Relaxed structures: Pb5ZnTe6

In Pb5ZnTe6, a fraction x of the Zn atoms was replaced by Cd. Every composition used one cell of 24 atoms with 2 of these sites, and the atoms and the lattice relaxed.

Pb5ZnTe6 (C2/m), relaxed in r2SCAN (VASP):
{"group": "C2/m", "cell": {"a": 7.886, "b": 13.544, "c": 7.906, "beta": 109.95}, "sites": [["Pb", "2b", 0, 0.5, 0], ["Pb", "4g", 0, 0.1693, 0], ["Pb", "4h", 0, 0.3343, 0.5], ["Te", "4i", 0.2329, 0, 0.2531], ["Te", "8j", 0.2278, 0.1526, 0.729], ["Zn", "2c", 0, 0, 0.5]]}

Pb5ZnTe6 (C2/m), relaxed in PBEsol (VASP):
{"group": "C2/m", "cell": {"a": 7.753, "b": 13.396, "c": 7.767, "beta": 110.11}, "sites": [["Pb", "2b", 0, 0.5, 0], ["Pb", "4g", 0, 0.1747, 0], ["Pb", "4h", 0, 0.3363, 0.5], ["Te", "4i", 0.2295, 0, 0.2537], ["Te", "8j", 0.2276, 0.1528, 0.7296], ["Zn", "2c", 0, 0, 0.5]]}

Pb10ZnCdTe12 (C2/m), unstable to distortion according to a learned potential, relaxed in PBEsol (VASP):
{"group": "C2/m", "cell": {"a": 14.904, "b": 13.448, "c": 7.777, "beta": 99.54}, "sites": [["Cd", "2a", 0, 0, 0], ["Pb", "4g", 0, 0.3371, 0], ["Pb", "4h", 0, 0.1655, 0.5], ["Pb", "4i", 0.2475, 0.5, 0.2433], ["Pb", "8j", 0.2487, 0.1721, 0.2528], ["Te", "4i", 0.1225, 0, 0.3615], ["Te", "4i", 0.1226, 0.5, 0.8497], ["Te", "8j", 0.1145, 0.3482, 0.3862], ["Te", "8j", 0.1202, 0.1606, 0.882], ["Zn", "2d", 0, 0.5, 0.5]]}

Pb5CdTe6 (C2/m), relaxed in r2SCAN (VASP):
{"group": "C2/m", "cell": {"a": 7.923, "b": 13.695, "c": 7.946, "beta": 109.74}, "sites": [["Cd", "2c", 0, 0, 0.5], ["Pb", "2b", 0, 0.5, 0], ["Pb", "4g", 0, 0.1686, 0], ["Pb", "4h", 0, 0.3342, 0.5], ["Te", "4i", 0.2392, 0, 0.2547], ["Te", "8j", 0.2394, 0.1596, 0.7404]]}
